Relaxed structures from a DFT study of interstitial B in GaN (P63mc)

They can include metastable forms and reference structures, such as a clean host or a free molecule. Learned potentials proposed many of the starting structures, and made any amorphous part.

A periodic cell (BGa36N36, charge +3), relaxed in HSE06:
73
Lattice="9.5516 0 0 4.7758 8.2719 0 0 0 10.3689" pbc="T T T"
B 14.32 8.261 1.82
N 9.556 1.494 1.911
N 3.221 1.856 1.936
N 6.33 1.858 1.936
N 4.777 4.546 1.935
N 7.948 4.585 1.948
N 11.153 4.585 1.949
N 9.551 7.359 1.949
N 6.078 7.522 1.908
N 13.02 7.514 1.913
Ga 4.776 0.931 2.613
Ga 3.197 3.665 2.613
Ga 6.354 3.665 2.614
Ga 9.55 3.75 2.624
Ga 8.024 6.391 2.623
Ga 11.078 6.392 2.624
Ga 1.777 1.023 2.746
Ga 7.772 1.027 2.749
Ga 4.778 6.21 2.749
N 4.781 0.923 4.549
N 3.192 3.675 4.549
N 9.557 3.663 4.526
N 7.952 6.442 4.526
N 11.161 6.441 4.526
N 1.613 0.929 4.61
N 7.948 0.931 4.611
N 6.371 3.676 4.55
N 4.782 6.413 4.611
Ga 9.556 1.845 5.225
Ga 3.217 1.855 5.242
Ga 6.343 1.856 5.243
Ga 4.781 4.561 5.243
Ga 7.951 4.589 5.202
Ga 11.162 4.588 5.201
Ga 6.378 7.35 5.225
Ga 9.557 7.37 5.201
Ga 12.736 7.351 5.224
N 7.962 4.593 7.142
N 11.141 4.593 7.141
N 9.552 7.347 7.141
N 3.197 1.842 7.161
N 6.355 1.842 7.161
N 9.552 1.842 7.153
N 4.776 4.576 7.162
N 6.374 7.346 7.152
N 12.73 7.346 7.152
Ga 1.605 0.923 7.746
Ga 7.947 0.923 7.746
Ga 4.776 6.416 7.745
Ga 4.776 0.913 7.791
Ga 3.182 3.674 7.791
Ga 6.371 3.675 7.791
Ga 9.552 3.682 7.773
Ga 7.968 6.427 7.773
Ga 11.137 6.427 7.772
N 1.608 0.925 9.701
N 4.781 0.917 9.741
N 7.954 0.926 9.701
N 3.187 3.678 9.74
N 6.374 3.678 9.74
N 4.781 6.422 9.7
N 9.556 3.678 9.754
N 7.967 6.432 9.753
N 11.147 6.433 9.752
Ga 9.557 1.831 10.232
Ga 6.368 7.356 10.23
Ga 12.744 7.355 10.227
Ga 3.192 1.841 10.338
Ga 6.368 1.841 10.338
Ga 4.781 4.591 10.337
Ga 7.954 4.59 10.345
Ga 11.158 4.59 10.346
Ga 9.556 7.365 10.346

A periodic cell (BGa36N36, charge +1), relaxed in HSE06:
73
Lattice="9.5516 0 0 4.7758 8.2719 0 0 0 10.3689" pbc="T T T"
B 9.558 1.831 1.398
N 3.175 1.831 1.921
N 6.382 1.834 1.922
N 4.777 4.592 1.931
N 7.969 4.586 1.926
N 11.137 4.586 1.921
N 9.554 7.35 1.929
N 6.367 7.36 1.925
N 12.742 7.362 1.923
Ga 4.779 0.919 2.552
Ga 3.188 3.675 2.567
Ga 6.366 3.676 2.57
Ga 4.778 6.426 2.569
Ga 7.961 6.431 2.554
Ga 11.148 6.43 2.552
Ga 1.786 0.805 2.735
Ga 7.772 0.807 2.734
N 9.557 1.84 2.677
Ga 9.553 3.897 2.734
N 4.783 0.918 4.501
N 3.192 3.679 4.512
N 6.373 3.679 4.516
N 4.782 6.433 4.514
N 7.968 6.436 4.503
N 11.149 6.437 4.501
N 1.648 0.892 4.63
N 7.919 0.893 4.628
N 9.559 3.737 4.63
Ga 9.559 1.841 5.137
Ga 3.231 1.858 5.187
Ga 6.335 1.857 5.188
Ga 4.781 4.596 5.164
Ga 7.931 4.623 5.189
Ga 11.186 4.623 5.187
Ga 6.378 7.31 5.188
Ga 12.738 7.311 5.188
Ga 9.559 7.355 5.158
N 9.553 1.834 7.111
N 3.216 1.853 7.111
N 6.338 1.853 7.112
N 4.777 4.592 7.117
N 7.93 4.611 7.113
N 11.175 4.61 7.112
N 6.37 7.312 7.111
N 9.554 7.35 7.114
N 12.737 7.313 7.111
Ga 1.638 0.89 7.641
Ga 7.918 0.891 7.643
Ga 9.553 3.723 7.643
Ga 4.777 0.912 7.769
Ga 3.193 3.679 7.765
Ga 6.361 3.679 7.766
Ga 4.778 6.421 7.766
Ga 7.966 6.434 7.77
Ga 11.142 6.433 7.769
N 1.659 0.883 9.574
N 7.909 0.887 9.576
N 9.556 3.745 9.576
N 4.783 0.919 9.72
N 3.188 3.676 9.719
N 6.376 3.676 9.72
N 4.782 6.436 9.719
N 7.966 6.434 9.72
N 11.15 6.435 9.72
Ga 9.561 1.838 9.829
Ga 3.179 1.831 10.317
Ga 6.386 1.831 10.318
Ga 4.781 4.596 10.348
Ga 7.977 4.59 10.32
Ga 11.138 4.59 10.317
Ga 6.374 7.367 10.319
Ga 9.558 7.354 10.341
Ga 12.741 7.368 10.318

A periodic cell (BGa36N36, atomic moments summing to 0.8 μB), relaxed in HSE06:
73
Lattice="9.5516 0 0 4.7758 8.2719 0 0 0 10.3689" pbc="T T T"
B 9.56 2.103 1.675
N 3.17 1.837 1.921
N 6.385 1.837 1.921
N 4.778 4.589 1.935
N 7.922 4.65 1.896
N 11.183 4.652 1.894
N 6.393 7.315 1.9
N 12.718 7.315 1.9
N 9.554 7.368 1.928
Ga 4.779 0.939 2.555
Ga 3.178 3.685 2.563
Ga 6.375 3.683 2.564
Ga 9.554 3.915 2.591
Ga 4.779 6.444 2.558
Ga 7.966 6.438 2.559
Ga 11.144 6.439 2.558
Ga 1.804 0.745 2.726
Ga 7.753 0.745 2.726
N 9.554 1.342 2.759
N 4.782 0.925 4.506
N 3.195 3.679 4.512
N 6.369 3.678 4.514
N 9.559 3.713 4.519
N 4.782 6.445 4.514
N 7.974 6.426 4.508
N 11.143 6.428 4.507
N 1.719 0.868 4.644
N 7.847 0.871 4.644
Ga 9.558 1.799 4.988
Ga 3.238 1.86 5.206
Ga 6.326 1.859 5.207
Ga 4.782 4.607 5.155
Ga 7.958 4.597 5.155
Ga 11.158 4.598 5.155
Ga 6.389 7.309 5.202
Ga 12.727 7.311 5.202
Ga 9.558 7.359 5.152
N 9.553 1.836 7.023
N 3.212 1.857 7.135
N 6.342 1.857 7.136
N 4.778 4.6 7.112
N 7.942 4.606 7.089
N 11.164 4.606 7.09
N 6.369 7.323 7.128
N 12.738 7.324 7.128
N 9.553 7.363 7.105
Ga 9.553 3.685 7.643
Ga 1.598 0.918 7.658
Ga 7.957 0.918 7.66
Ga 4.777 0.919 7.78
Ga 3.189 3.688 7.758
Ga 6.366 3.687 7.758
Ga 4.778 6.427 7.769
Ga 7.971 6.433 7.751
Ga 11.136 6.433 7.751
N 1.627 0.912 9.604
N 7.943 0.915 9.608
N 9.558 3.75 9.567
N 4.782 0.931 9.727
N 3.19 3.687 9.711
N 6.374 3.687 9.711
N 4.783 6.44 9.719
N 7.971 6.451 9.695
N 11.146 6.452 9.695
Ga 9.562 1.874 10.07
Ga 3.17 1.841 10.32
Ga 6.395 1.841 10.32
Ga 7.978 4.608 10.306
Ga 11.138 4.609 10.305
Ga 6.378 7.376 10.314
Ga 9.558 7.362 10.338
Ga 12.739 7.376 10.314
Ga 4.782 4.603 10.355

A periodic cell (BGa36N36, charge -1), relaxed in HSE06:
73
Lattice="9.5516 0 0 4.7758 8.2719 0 0 0 10.3689" pbc="T T T"
B 9.562 2.082 1.823
N 3.169 1.853 1.911
N 6.385 1.852 1.915
N 4.779 4.611 1.938
N 7.908 4.687 1.89
N 11.198 4.691 1.883
N 6.408 7.319 1.873
N 12.703 7.317 1.878
N 9.554 7.389 1.928
Ga 9.557 3.891 2.547
Ga 4.78 6.491 2.548
Ga 4.777 0.961 2.552
Ga 3.17 3.707 2.555
Ga 6.384 3.704 2.559
Ga 7.968 6.449 2.558
Ga 11.14 6.449 2.557
Ga 1.797 0.748 2.711
Ga 7.757 0.746 2.717
N 9.551 1.229 2.918
N 4.78 0.935 4.501
N 3.196 3.693 4.51
N 6.369 3.689 4.514
N 9.559 3.735 4.513
N 7.977 6.424 4.509
N 11.137 6.426 4.509
N 4.781 6.462 4.509
N 1.778 0.857 4.648
N 7.785 0.859 4.653
Ga 9.557 1.79 4.883
Ga 4.782 4.623 5.142
Ga 9.557 7.369 5.144
Ga 3.248 1.872 5.205
Ga 6.313 1.87 5.209
Ga 7.973 4.592 5.154
Ga 11.143 4.594 5.152
Ga 6.397 7.319 5.194
Ga 12.717 7.318 5.196
N 9.553 1.824 6.977
N 3.218 1.866 7.136
N 6.336 1.864 7.14
N 4.778 4.604 7.103
N 7.95 4.599 7.098
N 11.157 4.599 7.097
N 6.372 7.318 7.122
N 12.736 7.318 7.125
N 9.553 7.368 7.099
Ga 1.59 0.924 7.643
Ga 7.966 0.924 7.648
Ga 9.554 3.648 7.664
Ga 7.974 6.429 7.746
Ga 11.133 6.429 7.745
Ga 4.777 0.922 7.783
Ga 3.19 3.693 7.758
Ga 6.366 3.693 7.759
Ga 4.778 6.429 7.764
N 1.638 0.902 9.579
N 7.934 0.904 9.587
N 9.558 3.693 9.599
N 4.784 0.93 9.728
N 3.193 3.691 9.708
N 6.372 3.689 9.71
N 4.783 6.44 9.711
N 7.981 6.439 9.685
N 11.136 6.442 9.683
Ga 9.565 1.798 10.214
Ga 3.162 1.84 10.312
Ga 6.405 1.839 10.315
Ga 7.988 4.595 10.314
Ga 11.128 4.598 10.31
Ga 6.388 7.375 10.3
Ga 9.558 7.36 10.339
Ga 12.729 7.374 10.302
Ga 4.782 4.607 10.361

A periodic cell (BGa36N36, charge +2, atomic moments summing to 0.6 μB), relaxed in HSE06:
73
Lattice="9.5516 0 0 4.7758 8.2719 0 0 0 10.3689" pbc="T T T"
B 4.793 8.271 1.717
N 13.04 7.522 1.845
N 9.565 1.5 1.873
N 3.228 1.861 1.942
N 6.336 1.858 1.939
N 4.78 4.55 1.938
N 6.094 7.52 1.883
N 7.952 4.589 1.96
N 11.146 4.586 1.964
N 9.547 7.354 1.963
Ga 4.78 0.919 2.614
Ga 3.189 3.675 2.615
Ga 6.363 3.67 2.615
Ga 9.553 3.729 2.636
Ga 8.005 6.406 2.632
Ga 11.104 6.407 2.642
Ga 1.768 1.02 2.731
Ga 7.795 1.004 2.717
Ga 4.768 6.238 2.721
N 1.609 0.928 4.603
N 4.778 0.917 4.555
N 7.949 0.925 4.593
N 3.185 3.676 4.556
N 6.37 3.675 4.555
N 9.551 3.673 4.554
N 4.775 6.417 4.596
N 7.956 6.434 4.55
N 11.138 6.429 4.567
Ga 9.552 1.848 5.216
Ga 3.215 1.854 5.237
Ga 6.345 1.851 5.232
Ga 4.777 4.564 5.234
Ga 7.953 4.591 5.215
Ga 11.151 4.588 5.22
Ga 6.377 7.347 5.215
Ga 12.723 7.344 5.213
Ga 9.55 7.36 5.219
N 9.551 1.84 7.148
N 6.372 7.346 7.147
N 12.73 7.345 7.146
N 3.197 1.842 7.16
N 6.353 1.842 7.155
N 4.775 4.574 7.156
N 7.957 4.592 7.157
N 11.144 4.589 7.162
N 9.548 7.35 7.162
Ga 1.604 0.922 7.744
Ga 7.946 0.923 7.741
Ga 4.776 6.415 7.74
Ga 4.776 0.913 7.798
Ga 3.182 3.674 7.799
Ga 6.369 3.673 7.795
Ga 9.55 3.679 7.782
Ga 7.964 6.426 7.783
Ga 11.136 6.426 7.78
N 1.615 0.929 9.691
N 4.781 0.917 9.747
N 7.948 0.933 9.684
N 3.186 3.678 9.747
N 6.375 3.677 9.744
N 4.785 6.412 9.684
N 9.556 3.68 9.754
N 7.966 6.433 9.755
N 11.148 6.435 9.753
Ga 9.557 1.828 10.24
Ga 6.363 7.359 10.242
Ga 12.754 7.36 10.231
Ga 3.193 1.841 10.347
Ga 6.369 1.841 10.343
Ga 4.781 4.591 10.343
Ga 7.957 4.592 10.364
Ga 11.154 4.595 10.367
Ga 9.558 7.36 10.367

A periodic cell (BGa36N36, charge +3), relaxed in DD-RSH-CAM:
73
Lattice="9.5516 0 0 4.7758 8.2719 0 0 0 10.3689" pbc="T T T"
B 14.319 8.261 1.803
N 9.556 1.489 1.894
N 4.776 4.539 1.95
N 6.074 7.524 1.892
N 13.024 7.516 1.898
N 3.225 1.858 1.951
N 6.323 1.861 1.95
N 7.947 4.585 1.96
N 11.152 4.586 1.961
N 9.551 7.358 1.961
Ga 4.774 0.928 2.633
Ga 3.194 3.665 2.633
Ga 6.355 3.666 2.635
Ga 9.549 3.762 2.647
Ga 8.034 6.385 2.646
Ga 11.07 6.388 2.647
Ga 1.77 1.019 2.722
Ga 7.779 1.024 2.725
Ga 4.779 6.218 2.725
N 9.558 3.666 4.539
N 7.955 6.442 4.538
N 11.162 6.442 4.539
N 1.614 0.93 4.595
N 4.782 0.923 4.558
N 7.949 0.932 4.596
N 3.193 3.676 4.558
N 6.372 3.677 4.559
N 4.783 6.413 4.596
Ga 9.557 1.844 5.21
Ga 3.218 1.855 5.231
Ga 6.344 1.857 5.232
Ga 4.782 4.562 5.233
Ga 7.95 4.588 5.204
Ga 11.167 4.588 5.203
Ga 6.377 7.352 5.21
Ga 9.558 7.374 5.203
Ga 12.74 7.353 5.209
N 9.549 1.844 7.143
N 7.957 4.59 7.144
N 11.143 4.59 7.144
N 6.375 7.343 7.142
N 9.55 7.35 7.144
N 12.726 7.343 7.142
N 3.199 1.843 7.157
N 6.347 1.844 7.157
N 4.774 4.568 7.158
Ga 1.606 0.924 7.722
Ga 7.941 0.925 7.722
Ga 4.774 6.409 7.722
Ga 4.774 0.914 7.81
Ga 3.181 3.672 7.81
Ga 6.367 3.673 7.81
Ga 9.55 3.685 7.773
Ga 7.97 6.423 7.772
Ga 11.131 6.423 7.771
N 1.615 0.929 9.686
N 7.95 0.93 9.685
N 4.783 6.417 9.685
N 4.782 0.919 9.759
N 3.189 3.678 9.759
N 6.375 3.678 9.758
N 9.557 3.681 9.757
N 7.97 6.432 9.756
N 11.147 6.433 9.755
Ga 9.558 1.83 10.204
Ga 6.368 7.358 10.203
Ga 12.747 7.357 10.201
Ga 3.194 1.842 10.357
Ga 6.37 1.842 10.357
Ga 4.782 4.592 10.357
Ga 7.956 4.591 10.356
Ga 11.158 4.592 10.357
Ga 9.558 7.364 10.357

A periodic cell (BGa36N36, charge +1), relaxed in DD-RSH-CAM:
73
Lattice="9.5516 0 0 4.7758 8.2719 0 0 0 10.3689" pbc="T T T"
B 9.558 1.831 1.395
N 3.176 1.831 1.925
N 6.379 1.832 1.924
N 4.776 4.591 1.921
N 7.967 4.586 1.928
N 11.138 4.587 1.926
N 9.552 7.349 1.922
N 6.367 7.359 1.928
N 12.739 7.36 1.925
Ga 4.778 0.915 2.542
Ga 7.961 6.431 2.543
Ga 11.145 6.432 2.542
Ga 3.189 3.676 2.558
Ga 6.364 3.676 2.558
Ga 4.776 6.425 2.558
Ga 1.78 0.808 2.726
Ga 7.778 0.811 2.725
N 9.556 1.84 2.669
Ga 9.553 3.89 2.726
N 4.784 0.918 4.497
N 3.193 3.68 4.508
N 6.373 3.68 4.509
N 4.783 6.433 4.509
N 7.97 6.437 4.498
N 11.149 6.438 4.498
N 1.646 0.894 4.628
N 7.923 0.896 4.625
N 9.56 3.733 4.628
Ga 9.56 1.841 5.161
Ga 3.23 1.857 5.184
Ga 6.337 1.857 5.182
Ga 4.782 4.597 5.164
Ga 7.933 4.623 5.183
Ga 11.184 4.623 5.185
Ga 6.379 7.312 5.183
Ga 12.739 7.313 5.182
Ga 9.559 7.355 5.165
N 9.552 1.834 7.138
N 3.215 1.851 7.111
N 6.337 1.851 7.109
N 4.775 4.591 7.115
N 7.929 4.61 7.111
N 11.173 4.61 7.112
N 6.369 7.311 7.11
N 9.551 7.349 7.119
N 12.735 7.313 7.109
Ga 1.645 0.883 7.657
Ga 7.909 0.885 7.657
Ga 9.551 3.733 7.659
Ga 4.777 0.914 7.767
Ga 3.192 3.677 7.757
Ga 6.36 3.677 7.756
Ga 4.776 6.421 7.756
Ga 7.962 6.431 7.768
Ga 11.142 6.432 7.767
N 1.664 0.883 9.585
N 7.908 0.887 9.586
N 9.559 3.751 9.588
N 4.785 0.923 9.725
N 3.187 3.675 9.72
N 6.379 3.676 9.718
N 4.784 6.44 9.718
N 7.965 6.434 9.725
N 11.154 6.435 9.725
Ga 9.563 1.84 9.806
Ga 3.182 1.833 10.331
Ga 6.387 1.834 10.329
Ga 4.783 4.597 10.343
Ga 7.977 4.59 10.332
Ga 11.141 4.592 10.332
Ga 6.375 7.366 10.331
Ga 9.559 7.354 10.342
Ga 12.743 7.368 10.33

A periodic cell (BGa36N36, atomic moments summing to 0.8 μB), relaxed in DD-RSH-CAM:
73
Lattice="9.5516 0 0 4.7758 8.2719 0 0 0 10.3689" pbc="T T T"
B 9.56 2.109 1.67
N 3.17 1.838 1.925
N 6.384 1.837 1.926
N 4.777 4.588 1.924
N 7.925 4.648 1.905
N 11.179 4.652 1.901
N 6.392 7.314 1.905
N 12.717 7.315 1.905
N 9.553 7.366 1.925
Ga 4.777 0.936 2.541
Ga 4.778 6.438 2.544
Ga 7.965 6.437 2.55
Ga 11.142 6.44 2.548
Ga 3.178 3.688 2.551
Ga 6.374 3.686 2.553
Ga 9.555 3.919 2.614
Ga 1.798 0.75 2.713
Ga 7.761 0.75 2.714
N 9.554 1.353 2.753
N 4.783 0.924 4.497
N 3.197 3.681 4.508
N 6.37 3.68 4.51
N 9.561 3.711 4.536
N 4.783 6.444 4.506
N 7.978 6.427 4.507
N 11.141 6.428 4.506
N 1.715 0.869 4.637
N 7.852 0.872 4.639
Ga 9.56 1.798 4.999
Ga 3.237 1.857 5.194
Ga 6.327 1.857 5.195
Ga 4.783 4.607 5.159
Ga 7.958 4.597 5.162
Ga 11.161 4.599 5.162
Ga 6.39 7.311 5.191
Ga 12.728 7.312 5.191
Ga 9.559 7.362 5.162
N 9.551 1.833 7.04
N 3.211 1.854 7.129
N 6.339 1.853 7.13
N 4.775 4.599 7.111
N 7.941 4.605 7.092
N 11.162 4.605 7.092
N 6.366 7.322 7.121
N 12.737 7.323 7.123
N 9.551 7.363 7.112
Ga 1.602 0.913 7.668
Ga 7.95 0.914 7.67
Ga 3.186 3.684 7.746
Ga 6.365 3.684 7.746
Ga 9.551 3.688 7.655
Ga 7.966 6.432 7.742
Ga 11.137 6.433 7.741
Ga 4.775 0.921 7.785
Ga 4.776 6.427 7.763
N 1.633 0.909 9.613
N 7.939 0.912 9.616
N 9.559 3.754 9.574
N 4.784 0.934 9.736
N 3.188 3.687 9.709
N 6.379 3.686 9.709
N 4.784 6.443 9.72
N 7.97 6.449 9.696
N 11.149 6.451 9.695
Ga 9.563 1.873 10.054
Ga 3.171 1.845 10.334
Ga 6.397 1.844 10.335
Ga 4.784 4.601 10.347
Ga 7.98 4.607 10.321
Ga 11.138 4.61 10.319
Ga 6.38 7.374 10.328
Ga 9.559 7.36 10.342
Ga 12.739 7.375 10.328

A periodic cell (BGa36N36, charge -1), relaxed in DD-RSH-CAM:
73
Lattice="9.5516 0 0 4.7758 8.2719 0 0 0 10.3689" pbc="T T T"
B 9.564 2.087 1.813
N 3.168 1.853 1.92
N 6.385 1.851 1.922
N 4.778 4.608 1.929
N 7.907 4.69 1.89
N 11.2 4.697 1.885
N 6.406 7.318 1.882
N 12.704 7.317 1.886
N 9.552 7.385 1.923
Ga 4.776 0.956 2.539
Ga 3.17 3.71 2.543
Ga 6.383 3.707 2.546
Ga 9.558 3.901 2.538
Ga 4.779 6.483 2.538
Ga 7.967 6.449 2.551
Ga 11.139 6.453 2.55
Ga 1.79 0.749 2.708
Ga 7.766 0.748 2.711
N 9.552 1.244 2.913
N 4.78 0.934 4.494
N 3.198 3.693 4.507
N 6.368 3.691 4.509
N 9.561 3.735 4.51
N 7.98 6.426 4.51
N 11.137 6.427 4.51
N 4.782 6.458 4.506
N 1.771 0.857 4.648
N 7.793 0.859 4.651
Ga 9.558 1.79 4.877
Ga 3.247 1.869 5.196
Ga 6.314 1.868 5.197
Ga 4.783 4.62 5.153
Ga 7.973 4.591 5.155
Ga 11.145 4.594 5.156
Ga 6.397 7.318 5.191
Ga 12.719 7.319 5.19
Ga 9.557 7.372 5.154
N 9.551 1.821 6.996
N 3.216 1.861 7.133
N 6.334 1.859 7.135
N 4.776 4.602 7.108
N 7.949 4.597 7.094
N 11.154 4.598 7.096
N 6.369 7.317 7.122
N 12.734 7.318 7.123
N 9.55 7.369 7.105
Ga 1.593 0.92 7.661
Ga 7.959 0.92 7.663
Ga 3.186 3.688 7.747
Ga 6.366 3.687 7.747
Ga 9.552 3.652 7.669
Ga 7.971 6.426 7.735
Ga 11.132 6.428 7.734
Ga 4.775 0.924 7.793
Ga 4.776 6.43 7.757
N 1.645 0.898 9.593
N 7.931 0.901 9.6
N 9.56 3.699 9.602
N 4.784 0.935 9.741
N 3.192 3.688 9.707
N 6.375 3.687 9.707
N 4.784 6.443 9.712
N 7.979 6.439 9.685
N 11.141 6.442 9.683
Ga 9.567 1.802 10.194
Ga 3.164 1.843 10.332
Ga 6.405 1.842 10.333
Ga 7.988 4.596 10.322
Ga 11.131 4.6 10.319
Ga 6.389 7.371 10.316
Ga 9.559 7.359 10.339
Ga 12.73 7.371 10.317
Ga 4.784 4.606 10.353

A periodic cell (BGa36N36, charge +2, atomic moments summing to 0.6 μB), relaxed in DD-RSH-CAM:
73
Lattice="9.5516 0 0 4.7758 8.2719 0 0 0 10.3689" pbc="T T T"
Ga 7.959 4.593 -0.001
Ga 11.155 4.596 0
Ga 9.56 7.359 0.001
B 0.019 0.001 1.703
N 13.046 7.526 1.83
N 9.565 1.499 1.859
N 6.092 7.522 1.867
N 3.232 1.863 1.955
N 6.332 1.859 1.954
N 4.779 4.546 1.954
N 7.95 4.588 1.968
N 11.144 4.586 1.971
N 9.545 7.353 1.971
Ga 4.779 0.915 2.633
Ga 3.185 3.676 2.633
Ga 6.364 3.67 2.635
Ga 1.764 1.018 2.712
Ga 7.801 1 2.704
Ga 9.551 3.74 2.655
Ga 4.768 6.245 2.705
Ga 8.011 6.401 2.651
Ga 11.093 6.402 2.662
N 1.61 0.929 4.593
N 4.779 0.917 4.563
N 7.951 0.925 4.587
N 3.186 3.677 4.563
N 6.371 3.676 4.563
N 9.552 3.675 4.563
N 4.777 6.417 4.588
N 7.958 6.433 4.56
N 11.137 6.428 4.577
Ga 9.554 1.848 5.204
Ga 3.216 1.854 5.226
Ga 6.345 1.852 5.223
Ga 4.778 4.564 5.224
Ga 7.952 4.59 5.214
Ga 11.155 4.587 5.218
Ga 6.377 7.348 5.204
Ga 12.725 7.345 5.204
Ga 9.55 7.363 5.217
N 9.549 1.842 7.14
N 6.373 7.342 7.139
N 12.725 7.343 7.14
N 3.199 1.843 7.156
N 6.346 1.843 7.153
N 4.773 4.567 7.153
N 7.952 4.589 7.16
N 11.145 4.585 7.163
N 9.546 7.352 7.164
Ga 1.605 0.923 7.72
Ga 7.941 0.924 7.719
Ga 4.774 6.408 7.718
Ga 4.773 0.913 7.817
Ga 3.181 3.671 7.817
Ga 6.365 3.671 7.814
Ga 9.548 3.682 7.786
Ga 7.966 6.423 7.788
Ga 11.13 6.423 7.782
N 1.621 0.934 9.675
N 7.944 0.937 9.671
N 4.786 6.405 9.67
N 4.783 0.92 9.763
N 3.189 3.679 9.763
N 6.375 3.677 9.761
N 9.557 3.682 9.757
N 7.969 6.433 9.758
N 11.15 6.436 9.754
Ga 9.558 1.826 10.213
Ga 6.362 7.361 10.213
Ga 12.758 7.363 10.206
Ga 3.195 1.842 10.362
Ga 6.371 1.841 10.362
Ga 4.782 4.591 10.362
